Relaxed structures: AlF3

In AlF3, one Al atom in 8 was replaced by Ga or Cd. All runs used one cell of 32 atoms, in which the atoms and the lattice relaxed.

Ga substituting for Al in AlF3 (R-3c), 1 in 8, relaxed in r2SCAN (VASP):
{"group": "R-3", "cell": {"a": 9.759, "c": 12.563}, "sites": [["Al", "3b", 0, 0, 0.5], ["Al", "9d", 0, 0.5, 0.5], ["Al", "9e", 0, 0.5, 0], ["F", "18f", 0.0028, 0.2064, 0.2476], ["F", "18f", 0.0046, 0.2974, 0.7459], ["F", "18f", 0.0304, 0.1701, 0.9134], ["F", "18f", 0.0434, 0.876, 0.4172], ["Ga", "3a", 0, 0, 0]]}

Ga substituting for Al in AlF3 (R-3c), 1 in 8, relaxed in LDA (CP2K):
{"group": "R-3", "cell": {"a": 9.535, "c": 12.49}, "sites": [["Al", "3b", 0, 0, 0.5], ["Al", "9d", 0, 0.5, 0.5], ["Al", "9e", 0, 0.5, 0], ["F", "18f", 0.0023, 0.1985, 0.2481], ["F", "18f", 0.0041, 0.3051, 0.7465], ["F", "18f", 0.0227, 0.1702, 0.9134], ["F", "18f", 0.0345, 0.8673, 0.417], ["Ga", "3a", 0, 0, 0]]}

Cd substituting for Al in AlF3 (R-3c), 1 in 8, spin-polarized, relaxed in r2SCAN (VASP):
{"group": "R-3", "cell": {"a": 9.772, "c": 12.819}, "sites": [["Al", "3b", 0, 0, 0.5], ["Al", "9d", 0, 0.5, 0.5], ["Al", "9e", 0, 0.5, 0], ["Cd", "3a", 0, 0, 0], ["F", "18f", 0.0074, 0.2068, 0.2447], ["F", "18f", 0.012, 0.1777, 0.9023], ["F", "18f", 0.0143, 0.3044, 0.7378], ["F", "18f", 0.0526, 0.8835, 0.4183]]}

Cd substituting for Al in AlF3 (R-3c), 1 in 8, spin-polarized, relaxed in PBEsol (Quantum ESPRESSO):
{"group": "R-3", "cell": {"a": 9.95, "c": 12.765}, "sites": [["Al", "3b", 0, 0, 0.5], ["Al", "9d", 0, 0.5, 0.5], ["Al", "9e", 0, 0.5, 0], ["Cd", "3a", 0, 0, 0], ["F", "18f", 0.0099, 0.2151, 0.2421], ["F", "18f", 0.0153, 0.297, 0.736], ["F", "18f", 0.0184, 0.178, 0.9035], ["F", "18f", 0.0627, 0.894, 0.4181]]}

Cd substituting for Al in AlF3 (R-3c), 1 in 8, spin-polarized, relaxed in LDA (CP2K):
{"group": "R-3", "cell": {"a": 9.544, "c": 12.759}, "sites": [["Al", "3b", 0, 0, 0.5], ["Al", "9d", 0, 0.5, 0.5], ["Al", "9e", 0, 0.5, 0], ["Cd", "3a", 0, 0, 0], ["F", "18f", 0.0058, 0.1779, 0.9017], ["F", "18f", 0.0058, 0.1984, 0.2466], ["F", "18f", 0.0138, 0.3124, 0.7391], ["F", "18f", 0.0428, 0.8734, 0.4185]]}
